Relaxed structures: Sc5In3N8

One point defect at a time was put into Sc5In3N8: N vacancy (site 2 of 4); Sc vacancy (site 4 of 4). The perfect cell has 32 atoms. Its lattice was held, and the atoms relaxed.

Sc5In3N8 (Fmm2), relaxed in r2SCAN:
{"group": "Fmm2", "cell": {"a": 6.464, "b": 9.118, "c": 12.869}, "sites": [["In", "4a", 0, 0, 0.3721], ["In", "8b", 0.25, 0.25, 0.0017], ["N", "8c", 0, 0.2447, 0.8716], ["N", "8c", 0, 0.2489, 0.1315], ["N", "8d", 0.2438, 0, 0.7455], ["N", "8d", 0.2466, 0, 0.0011], ["Sc", "4a", 0, 0, 0.1253], ["Sc", "4a", 0, 0, 0.6258], ["Sc", "4a", 0, 0, 0.8745], ["Sc", "8b", 0.25, 0.25, 0.2497]]}

A neutral N vacancy (site 2 of 4) in Sc5In3N8 (Fmm2), 32-atom cell, relaxed in r2SCAN:
31
Lattice="6.4644 0 0 0 4.5591 -6.4347 0 4.5591 6.4347" pbc="T T T"
Sc 3.232 4.438 -4.86
Sc 0 4.56 -4.812
N 1.663 4.576 -3.293
N 4.801 4.576 -3.293
Sc 1.606 2.276 -3.201
Sc 4.858 2.276 -3.201
Sc 1.539 6.845 -3.153
Sc 4.925 6.845 -3.153
N 3.232 2.333 -1.704
Sc 3.232 4.56 -1.67
N 3.232 6.804 -1.698
N 0 6.88 -1.671
N 0 2.233 -1.611
In 0 4.506 -1.625
N 1.642 4.574 0.001
N 4.823 4.574 0.001
In 1.602 6.836 0.006
In 4.862 6.836 0.006
N 1.599 9.1 0.001
N 4.866 9.1 0.001
In 1.69 2.278 0.101
In 4.774 2.278 0.101
Sc 0 4.56 1.626
Sc 3.232 4.67 1.571
N 0 2.267 1.704
N 0 6.845 1.678
N 3.232 6.828 1.675
N 1.591 4.544 3.144
N 4.874 4.544 3.144
Sc 0 4.614 4.847
In 3.232 4.565 4.759

A neutral N vacancy (site 2 of 4) in Sc5In3N8 (Fmm2), 32-atom cell, relaxed in PBEsol:
31
Lattice="6.4355 0 0 0 4.5358 -6.4031 0 4.5358 6.4031" pbc="T T T"
Sc 3.218 4.409 -4.839
Sc 0 4.536 -4.785
N 1.661 4.553 -3.285
N 4.774 4.553 -3.285
Sc 1.598 2.264 -3.183
Sc 4.838 2.264 -3.183
Sc 1.532 6.81 -3.137
Sc 4.903 6.81 -3.137
N 3.218 2.331 -1.701
Sc 3.218 4.537 -1.666
N 3.218 6.764 -1.699
N 0 6.854 -1.67
N 0 2.215 -1.605
In 0 4.482 -1.623
N 1.638 4.549 0.003
N 4.798 4.549 0.003
In 1.595 6.801 0.01
In 4.84 6.801 0.01
N 1.59 9.054 0.004
N 4.846 9.054 0.004
In 1.687 2.266 0.107
In 4.749 2.266 0.107
Sc 0 4.538 1.62
Sc 3.218 4.65 1.56
N 0 2.253 1.709
N 0 6.811 1.682
N 3.218 6.791 1.684
N 1.58 4.519 3.12
N 4.856 4.519 3.12
In 3.218 4.544 4.729
Sc 0 4.591 4.825

A neutral Sc vacancy (site 4 of 4) in Sc5In3N8 (Fmm2), 32-atom cell, spin-polarized, relaxed in r2SCAN:
{"group": "Amm2", "cell": {"a": 6.464, "b": 9.118, "c": 12.869}, "sites": [["In", "2a", 0, 0, 0.6279], ["In", "2b", 0.5, 0, 0.1279], ["In", "8f", 0.254, 0.2441, 0.5002], ["N", "4c", 0.2393, 0, 0.4892], ["N", "4c", 0.2416, 0, 0.764], ["N", "4c", 0.2429, 0, 0.2528], ["N", "4c", 0.2459, 0, 0.0006], ["N", "4d", 0, 0.2471, 0.1287], ["N", "4d", 0, 0.2489, 0.8691], ["N", "4e", 0.5, 0.2391, 0.1275], ["N", "4e", 0.5, 0.2497, 0.3678], ["Sc", "2a", 0, 0, 0.1259], ["Sc", "2a", 0, 0, 0.3708], ["Sc", "2a", 0, 0, 0.8789], ["Sc", "2b", 0.5, 0, 0.3787], ["Sc", "2b", 0.5, 0, 0.8716], ["Sc", "8f", 0.2534, 0.2419, 0.7482]]}

A neutral Sc vacancy (site 4 of 4) in Sc5In3N8 (Fmm2), 32-atom cell, spin-polarized, relaxed in PBEsol (doubtful):
{"group": "Amm2", "cell": {"a": 6.435, "b": 9.072, "c": 12.806}, "sites": [["In", "2a", 0, 0, 0.6287], ["In", "2b", 0.5, 0, 0.1284], ["In", "8f", 0.2545, 0.2442, 0.5001], ["N", "4c", 0.2394, 0, 0.4895], ["N", "4c", 0.2418, 0, 0.2538], ["N", "4c", 0.2427, 0, 0.7645], ["N", "4c", 0.2451, 0, 0.0002], ["N", "4d", 0, 0.2457, 0.1295], ["N", "4d", 0, 0.2488, 0.868], ["N", "4e", 0.5, 0.24, 0.1279], ["N", "4e", 0.5, 0.2493, 0.3665], ["Sc", "2a", 0, 0, 0.1259], ["Sc", "2a", 0, 0, 0.3706], ["Sc", "2a", 0, 0, 0.8791], ["Sc", "2b", 0.5, 0, 0.3784], ["Sc", "2b", 0.5, 0, 0.8719], ["Sc", "8f", 0.2537, 0.2416, 0.7478]]}
